Relaxed structures: SrCa3MgIn3

The Sr and Ca atoms of SrCa3MgIn3 were arranged in different patterns on the sites that they share. All patterns used one cell of 16 atoms with 8 of these sites, and the atoms and the lattice relaxed.

SrCa3MgIn3 (R3m), R3m order with 50% unlike pairs, relaxed in r2SCAN:
{"group": "R3m", "cell": {"a": 5.529, "c": 27.21}, "sites": [["Ca", "3a", 0, 0, 0.1265], ["Ca", "3a", 0, 0, 0.3776], ["Ca", "3a", 0, 0, 0.6226], ["In", "3a", 0, 0, 0.2573], ["In", "3a", 0, 0, 0.4973], ["In", "3a", 0, 0, 0.7444], ["Mg", "3a", 0, 0, 0.0012], ["Sr", "3a", 0, 0, 0.8732]]}

SrCa3MgIn3 (R3m), R3m order with 50% unlike pairs, relaxed in PBEsol:
{"group": "R3m", "cell": {"a": 5.465, "c": 26.848}, "sites": [["Ca", "3a", 0, 0, 0.1265], ["Ca", "3a", 0, 0, 0.3773], ["Ca", "3a", 0, 0, 0.6228], ["In", "3a", 0, 0, 0.2562], ["In", "3a", 0, 0, 0.4976], ["In", "3a", 0, 0, 0.745], ["Mg", "3a", 0, 0, 0.0013], ["Sr", "3a", 0, 0, 0.8733]]}

SrCa3MgIn3 (R-3m), R-3m order with 50% unlike pairs, relaxed in PBEsol:
{"group": "R-3m", "cell": {"a": 5.464, "c": 53.731}, "sites": [["Ca", "6c", 0, 0, 0.1865], ["Ca", "6c", 0, 0, 0.3141], ["Ca", "6c", 0, 0, 0.4395], ["In", "3a", 0, 0, 0], ["In", "3b", 0, 0, 0.5], ["In", "6c", 0, 0, 0.1245], ["In", "6c", 0, 0, 0.3758], ["Mg", "6c", 0, 0, 0.2489], ["Sr", "6c", 0, 0, 0.0619]]}

SrCa3MgIn3 (R-3m), R-3m order with 25% unlike pairs, relaxed in r2SCAN:
{"group": "R-3m", "cell": {"a": 5.531, "c": 54.39}, "sites": [["Ca", "6c", 0, 0, 0.0602], ["Ca", "6c", 0, 0, 0.3142], ["Ca", "6c", 0, 0, 0.4376], ["In", "3a", 0, 0, 0], ["In", "3b", 0, 0, 0.5], ["In", "6c", 0, 0, 0.1202], ["In", "6c", 0, 0, 0.3765], ["Mg", "6c", 0, 0, 0.2518], ["Sr", "6c", 0, 0, 0.1875]]}

SrCa3MgIn3 (R-3m), R-3m order with 25% unlike pairs, relaxed in PBEsol:
{"group": "R-3m", "cell": {"a": 5.466, "c": 53.685}, "sites": [["Ca", "6c", 0, 0, 0.0603], ["Ca", "6c", 0, 0, 0.3141], ["Ca", "6c", 0, 0, 0.4376], ["In", "3a", 0, 0, 0], ["In", "3b", 0, 0, 0.5], ["In", "6c", 0, 0, 0.1207], ["In", "6c", 0, 0, 0.3762], ["Mg", "6c", 0, 0, 0.2517], ["Sr", "6c", 0, 0, 0.1875]]}

SrCa3MgIn3 (R3m), R3m order with 25% unlike pairs, relaxed in r2SCAN:
{"group": "R3m", "cell": {"a": 5.534, "c": 54.36}, "sites": [["Ca", "3a", 0, 0, 0.0625], ["Ca", "3a", 0, 0, 0.3115], ["Ca", "3a", 0, 0, 0.4346], ["Ca", "3a", 0, 0, 0.6888], ["Ca", "3a", 0, 0, 0.8093], ["Ca", "3a", 0, 0, 0.9369], ["In", "3a", 0, 0, 0.1245], ["In", "3a", 0, 0, 0.2518], ["In", "3a", 0, 0, 0.3722], ["In", "3a", 0, 0, 0.6281], ["In", "3a", 0, 0, 0.7489], ["In", "3a", 0, 0, 0.872], ["Mg", "3a", 0, 0, 0.497], ["Mg", "3a", 0, 0, 0], ["Sr", "3a", 0, 0, 0.1874], ["Sr", "3a", 0, 0, 0.5636]]}

SrCa3MgIn3 (R3m), R3m order with 25% unlike pairs, relaxed in PBEsol:
{"group": "R3m", "cell": {"a": 5.467, "c": 53.682}, "sites": [["Ca", "3a", 0, 0, 0.0631], ["Ca", "3a", 0, 0, 0.1905], ["Ca", "3a", 0, 0, 0.3114], ["Ca", "3a", 0, 0, 0.5652], ["Ca", "3a", 0, 0, 0.6885], ["Ca", "3a", 0, 0, 0.9376], ["In", "3a", 0, 0, 0.1273], ["In", "3a", 0, 0, 0.251], ["In", "3a", 0, 0, 0.3722], ["In", "3a", 0, 0, 0.6275], ["In", "3a", 0, 0, 0.7485], ["In", "3a", 0, 0, 0.8758], ["Mg", "3a", 0, 0, 0.0001], ["Mg", "3a", 0, 0, 0.5029], ["Sr", "3a", 0, 0, 0.4364], ["Sr", "3a", 0, 0, 0.8127]]}
